Computed properties of V2TaNbO8 (Cmm2)

The starting structure is that of NbO2 (P4_2/mnm), with 1/2 of the Nb replaced by V and 1/4 of the Nb replaced by Ta in one ordered arrangement.

How was it computed?
Structure relaxed by r2SCAN in the program VASP. Also run on that structure: the hybrid HSE06 (VASP) and LDA (Quantum ESPRESSO). Relaxed separately: PBEsol (VASP).

Computing times, on virtual CPUs of a shared Intel Xeon server
Method | k-points | One run
r2SCAN (VASP) | 7×7×5 | not given
r2SCAN (GPAW) | 7×7×5 | 7.5 min on 8 CPUs
PBEsol (VASP) | 7×7×5 | not given
LDA (Quantum ESPRESSO) | 7×7×5 | not given
r2SCAN+rVV10 (VASP) | 7×7×5 | not given
HSE06 (VASP) | 4×4×3 | not given
One run is the wall time to compute the 12-atom cell from scratch, at fixed geometry with those k-points, plus any analysis of its bands, orbitals and charges, which differs between methods.

The density of states is a broadened average over interpolated bands, and can be 20% or more from the value at the Fermi level itself. The spins were started parallel.

Where are the atoms?
The crystal is orthorhombic (Cmm2). Its primitive cell in POSCAR format:
V2TaNbO8
1.0
-3.3067 -3.3091 0
-3.3067 3.3091 0
0 0 -6.0565
O V Nb Ta
8 2 1 1
Direct
0.301 0.699 0.0044
0.2017 0.2017 0.754
0.699 0.301 0.0044
0.7983 0.7983 0.754
0.2975 0.7025 0.495
0.1989 0.1989 0.2447
0.7025 0.2975 0.495
0.8011 0.8011 0.2447
0.5 0.5 0.7472
0 0 0.5032
0.5 0.5 0.2652
0 0 0.9883

What does the calculation predict?
Property | r2SCAN | HSE06 | PBEsol | LDA
Band gap (eV) | 0.28 | 2.39 | 0.00 | 0.00
Formation energy (eV/atom) | −2.925 | n/a | −2.663 | n/a
Spin moment per atom (μB) | 0.33 | 0.33 | 0.33 | 0.33
Volume per atom (Å³) | 11.05 | n/a | 10.80 | n/a
Density of states within 0.4 eV of E_F (states/eV per atom) | n/a | n/a | 0.36 | 0.44

The r2SCAN gap is so narrow that the bands may be crossed or inverted. Local-orbital PBEsol in the program CP2K has no result, as it didn't converge within the allowed steps.